Tetragonal Ir2GeSi from first principles

Ir2GeSi was modelled from Ru2GeSi (P4/mmm; itself made from CoSi by substitution) by replacing Ru by Ir.

PBEsol: plane-wave DFT (VASP), gave the structure
PET-OMat-S: machine-learned potential, relaxed for itself

Computing times, on virtual CPUs of a shared server
Method | k-points | One run
PBEsol (VASP) | 14×14×7 | 80 s on 1 CPU
SCAN (VASP) | 14×14×7 | 5.1 min on 2 CPUs
PET-OMat-S | n/a | under 1 s on 1 CPU
One run is the wall time to compute the 4-atom cell from scratch, at fixed geometry with those k-points, plus any analysis of its bands, orbitals and charges, which differs between methods.

A machine-learned potential finds that this structure, once disturbed, distorts and gains at least 205 meV per atom. The plasma energy is the unscreened one, from the bands' slopes on the Fermi surface, which was sampled on a fine grid of its own, and not on the k-mesh. It is not the plasmon's energy, which is shifted by transitions between bands. Among metals that have been measured, Drude fits to optical data mostly come within 10% of such values for simple and noble metals. They are up to about 40% lower for transition metals and their compounds, and lower still for strongly correlated ones. The mean over directions is a root mean square. Spin-orbit coupling can matter with Ir: in tests on metals with 5d elements, it lowered the plasma energy by 5% typically and 17% at most. The product ρλ of resistivity and mean free path follows from the Fermi surface alone, which was sampled on a fine grid of its own, and not on the k-mesh. It assumes one mean free path λ for all electrons, and gives neither ρ nor λ by itself. The smaller it is, the less resistivity a thin film's or wire's surfaces add. As a guide to real films it is rough: among metals that have been measured, fits to resistivity against thickness match it for some, and are larger for most, at times tenfold. The mean over directions is a harmonic one. Spin-orbit coupling can matter with Ir: in tests on W and Pt, it raised ρλ by 10 to 25%.

Formation energy (eV/atom): PBEsol gives −0.285, PET-OMat-S gives −0.261
Volume per atom (Å³): PBEsol gives 13.95, PET-OMat-S gives 14.45
Drude plasma energy (mean over directions), in eV: PBEsol gives 6.38
Resistivity times mean free path, ρλ (mean over directions), in 10⁻¹⁶ Ω m²: PBEsol gives 8.9

It has no band gap in PBEsol, and the states at the Fermi level are mainly Ir d.

At 0 K, PBEsol finds a vibration that is very soft or unstable.

Tetragonal, P4/mmm (No. 123), with a = 2.884 Å, c = 6.706 Å
Si 1c (1/2, 1/2, 0)
Ge 1d (1/2, 1/2, 1/2)
Ir 2g (0, 0, 0.217)